Computed properties of Ca6Mg2C (Fm-3m)

This crystal was modelled from Ca6Mg2O (Fm-3m) by replacing O by C.

The geometry is from r2SCAN (VASP, 520 eV cutoff) under symmetry constraints. Values from PBEsol (VASP) follow a separate relaxation.

Computing times, on virtual CPUs of a shared Intel Xeon server
Method | k-points | One run
r2SCAN (VASP) | 6×6×6 | 2.8 min on 2 CPUs
PBEsol (VASP) | 6×6×6 | 2.2 min on 1 CPU
r2SCAN+D4 (VASP) | 6×6×6 | 14 min on 1 CPU
One run is the wall time to compute the 9-atom cell from scratch, at fixed geometry with those k-points, plus any analysis of its bands, orbitals and charges, which differs between methods.

The formation energy's elemental references include diamond-cubic C. The thermal expansion is from quasi-harmonic theory to first order, for the perfect crystal. Against 74 measured crystals, r2SCAN's mean coefficient was typically 10% off, and one time in ten 30% or more. PBEsol's was no worse, at 9% and 21%. The phonons were computed in supercells, with k-meshes of their own and a smearing of 0.3 eV. The learned potential's expansion is only a rough guide: typically 10% off PBEsol's, and at times a third or more. A metal's electrons add a small part, which the learned potential leaves out. The heat capacity is that of harmonic phonons and any free electrons at the static lattice, with the work of expansion. Against 65 measured crystals, the heat capacity in r2SCAN or PBEsol was typically 1.5% off, and one time in ten 5% or more.

Property | Method and value
Formation energy (eV/atom) | r2SCAN gives −0.030, PBEsol gives −0.002
Volume per atom (Å³) | r2SCAN gives 32.50, PBEsol gives 31.18
Mean linear thermal expansion coefficient at 300 K (10⁻⁶/K) | r2SCAN gives 15.9, PBEsol gives 16.7
Heat capacity at constant pressure at 300 K (J/(K·mol of atoms)) | r2SCAN gives 24.3, PBEsol gives 24.4

It has no band gap in r2SCAN. The machine-learned potential PET-OMAD-S disagrees on the mean linear thermal expansion coefficient at 300 K, giving 26.3 × 10⁻⁶/K.

At 0 K, r2SCAN finds no imaginary vibration at the zone centre.

The crystal is cubic (Fm-3m). Its primitive cell in POSCAR format:
Ca6Mg2C
1.0
0 5.2684 5.2684
5.2684 0 5.2684
5.2684 5.2684 0
C Mg Ca
1 2 6
Direct
0 0 0
0.25 0.25 0.25
0.75 0.75 0.75
0.7643 0.2357 0.2357
0.2357 0.7643 0.7643
0.2357 0.7643 0.2357
0.7643 0.2357 0.7643
0.2357 0.2357 0.7643
0.7643 0.7643 0.2357